Relaxed structures: GaAl5N4P2

One point defect at a time was put into GaAl5N4P2: Al vacancy (site 3 of 5); P vacancy (site 2 of 2); Al-on-P antisite (site 2 of 2). The perfect cell has 24 atoms. Its lattice was held, and the atoms relaxed.

GaAl5N4P2 (Cm), relaxed in r2SCAN:
{"group": "Cm", "cell": {"a": 17.705, "b": 3.357, "c": 5.398, "beta": 90.06}, "sites": [["Al", "2a", 0.0378, 0.5, 0.5243], ["Al", "2a", 0.0902, 0, 0.9513], ["Al", "2a", 0.242, 0, 0.4531], ["Al", "2a", 0.2958, 0.5, 0.0251], ["Al", "2a", 0.4425, 0, 0.0191], ["Ga", "2a", 0.3916, 0.5, 0.5211], ["N", "2a", 0.0399, 0.5, 0.8745], ["N", "2a", 0.2909, 0.5, 0.3746], ["N", "2a", 0.3961, 0.5, 0.9005], ["N", "2a", 0.4398, 0, 0.3845], ["P", "2a", 0.1107, 0, 0.3754], ["P", "2a", 0.2225, 0, 0.8765]]}

GaAl5N4P2 (Cm), relaxed in PBEsol:
{"group": "Cm", "cell": {"a": 17.739, "b": 3.359, "c": 5.382, "beta": 90.08}, "sites": [["Al", "2a", 0.0378, 0.5, 0.5234], ["Al", "2a", 0.0896, 0, 0.9501], ["Al", "2a", 0.2426, 0, 0.4521], ["Al", "2a", 0.2958, 0.5, 0.0243], ["Al", "2a", 0.4422, 0, 0.0194], ["Ga", "2a", 0.3919, 0.5, 0.5218], ["N", "2a", 0.0396, 0.5, 0.8753], ["N", "2a", 0.2915, 0.5, 0.3757], ["N", "2a", 0.3962, 0.5, 0.8995], ["N", "2a", 0.4396, 0, 0.3845], ["P", "2a", 0.1114, 0, 0.3763], ["P", "2a", 0.2217, 0, 0.8777]]}

A neutral Al vacancy (site 3 of 5) in GaAl5N4P2 (Cm), 24-atom cell, relaxed in r2SCAN:
23
Lattice="-0.0026 -3.3574 5.3983 0.0026 -3.3574 -5.3983 8.8527 1.6787 -0.0044" pbc="T T T"
N 1.85 -3.358 -4.818
P 5.23 -1.674 -4.15
Ga 1.965 -3.373 -2.748
P 6.624 -1.671 -2.432
N 0.945 -5.01 -2.093
N 1.034 -1.697 -2.083
N 3.64 -3.556 -1.891
Al 1.07 -5.013 -0.143
Al 3.635 -3.335 -0.116
Al 1.061 -1.701 -0.115
Al 3.601 -0.024 -0.113
Al 7.208 -1.683 0.062
Al 7.323 -5.032 0.218
N 8.151 -0.071 0.547
N 1.894 -3.358 0.589
N 8.163 -3.288 0.556
P 4.971 -1.667 0.693
Al 8.15 -0.037 2.446
Al 8.205 -3.328 2.454
Ga 1.955 -3.342 2.651
Al 4.526 -1.684 2.963
P 6.856 -1.698 3.378
N 3.617 -3.157 3.512

A neutral Al vacancy (site 3 of 5) in GaAl5N4P2 (Cm), 24-atom cell, relaxed in PBEsol:
23
Lattice="-0.0037 -3.3586 5.3819 0.0037 -3.3586 -5.3819 8.8696 1.6793 -0.0061" pbc="T T T"
N 1.856 -3.358 -4.797
P 5.228 -1.677 -4.141
Ga 1.965 -3.374 -2.744
P 6.617 -1.672 -2.417
N 0.951 -5.012 -2.088
N 1.041 -1.697 -2.077
N 3.65 -3.542 -1.899
Al 1.08 -5.017 -0.141
Al 3.65 -3.343 -0.111
Al 1.072 -1.699 -0.113
Al 3.614 -0.013 -0.108
Al 7.233 -1.685 0.066
Al 7.337 -5.034 0.219
N 8.17 -0.068 0.54
N 1.897 -3.358 0.592
N 8.183 -3.294 0.551
P 4.994 -1.666 0.685
Al 8.161 -0.033 2.443
Al 8.218 -3.336 2.452
Ga 1.95 -3.343 2.638
Al 4.526 -1.685 2.948
P 6.854 -1.701 3.36
N 3.623 -3.172 3.488

A neutral P vacancy (site 2 of 2) in GaAl5N4P2 (Cm), 24-atom cell, relaxed in r2SCAN:
23
Lattice="-0.0026 -3.3574 5.3983 0.0026 -3.3574 -5.3983 8.8527 1.6787 -0.0044" pbc="T T T"
Ga 1.888 -3.375 -2.795
Al 8.115 -3.099 -2.848
Al 8.13 -0.258 -2.836
Al 4.479 -1.676 -2.182
N 1.013 -5.032 -2.072
N 1.054 -1.686 -2.074
N 3.691 -3.439 -1.984
Al 1.012 -5.03 -0.106
Al 3.646 -3.459 -0.077
Al 1.042 -1.685 -0.11
Al 3.642 0.103 -0.087
Al 7.35 -1.673 0.043
Al 7.279 -5.035 0.232
P 4.999 -1.675 0.414
N 1.871 -3.364 0.558
N 8.129 -3.343 0.618
N 1.87 0.007 0.551
N 8.144 -0.01 0.606
P 5.01 -5.039 0.949
Ga 1.845 -3.344 2.607
Al 4.582 -1.684 2.836
P 6.889 -1.68 3.312
N 3.671 -3.277 3.407

A neutral P vacancy (site 2 of 2) in GaAl5N4P2 (Cm), 24-atom cell, relaxed in PBEsol:
23
Lattice="-0.0037 -3.3586 5.3819 0.0037 -3.3586 -5.3819 8.8696 1.6793 -0.0061" pbc="T T T"
N 1.88 -3.35 -4.825
Ga 1.885 -3.374 -2.786
Al 8.12 -3.095 -2.822
Al 8.14 -0.26 -2.813
Al 4.489 -1.678 -2.169
N 1.011 -5.036 -2.065
N 1.051 -1.684 -2.065
N 3.687 -3.442 -1.989
Al 1.021 -5.034 -0.104
Al 3.654 -3.468 -0.075
Al 1.052 -1.681 -0.105
Al 3.653 0.11 -0.086
Al 7.391 -1.674 0.049
Al 7.295 -5.037 0.209
P 5.031 -1.677 0.383
N 1.873 -3.365 0.563
N 8.149 -3.356 0.623
N 8.164 0.004 0.613
P 5.04 -5.041 0.949
Ga 1.841 -3.346 2.599
Al 4.572 -1.686 2.811
P 6.882 -1.682 3.28
N 3.666 -3.28 3.385

A neutral Al-on-P antisite (site 2 of 2) in GaAl5N4P2 (Cm), 24-atom cell, spin-polarized, relaxed in r2SCAN:
24
Lattice="-0.0026 -3.3574 5.3983 0.0026 -3.3574 -5.3983 8.8527 1.6787 -0.0044" pbc="T T T"
Ga 1.906 -3.388 -2.855
Al 8.249 -3.193 -2.824
Al 4.363 -1.678 -2.588
N 1.079 -5.043 -2.069
N 3.641 -3.375 -2.065
N 1.125 -1.674 -2.079
Al 6.601 -1.636 -1.801
Al 3.624 -3.335 -0.181
Al 3.628 -0.024 -0.191
Al 1.055 -5.035 -0.125
Al 1.046 -1.682 -0.128
Al 7.296 -5.036 0.31
N 1.855 -3.354 0.516
Al 7.355 -1.682 0.534
N 1.867 -0.006 0.511
P 4.928 -5.037 0.56
N 8.212 -3.386 0.691
P 4.939 -1.679 0.672
N 8.205 0.029 0.703
Ga 1.878 -3.332 2.548
Al 8.294 -3.519 2.556
Al 4.535 -1.684 2.961
N 3.627 -3.342 3.326
P 6.922 -1.701 3.339

A neutral Al-on-P antisite (site 2 of 2) in GaAl5N4P2 (Cm), 24-atom cell, spin-polarized, relaxed in PBEsol:
24
Lattice="-0.0037 -3.3586 5.3819 0.0037 -3.3586 -5.3819 8.8696 1.6793 -0.0061" pbc="T T T"
Ga 1.9 -3.393 -2.853
Al 8.248 -3.163 -2.793
Al 8.31 -0.192 -2.82
Al 4.353 -1.679 -2.61
N 1.078 -5.045 -2.06
N 3.643 -3.376 -2.075
N 1.133 -1.676 -2.071
Al 6.573 -1.618 -1.749
Al 3.631 -3.328 -0.185
Al 3.638 -0.034 -0.198
Al 1.068 -5.038 -0.123
Al 1.054 -1.682 -0.126
Al 7.324 -5.038 0.291
P 4.957 -5.04 0.526
N 1.859 -3.355 0.518
N 1.877 -0.007 0.511
Al 7.397 -1.682 0.575
N 8.238 -3.395 0.688
P 4.977 -1.681 0.659
N 8.229 0.038 0.708
Ga 1.863 -3.332 2.537
Al 4.538 -1.686 2.957
N 3.623 -3.345 3.297
P 6.926 -1.71 3.308
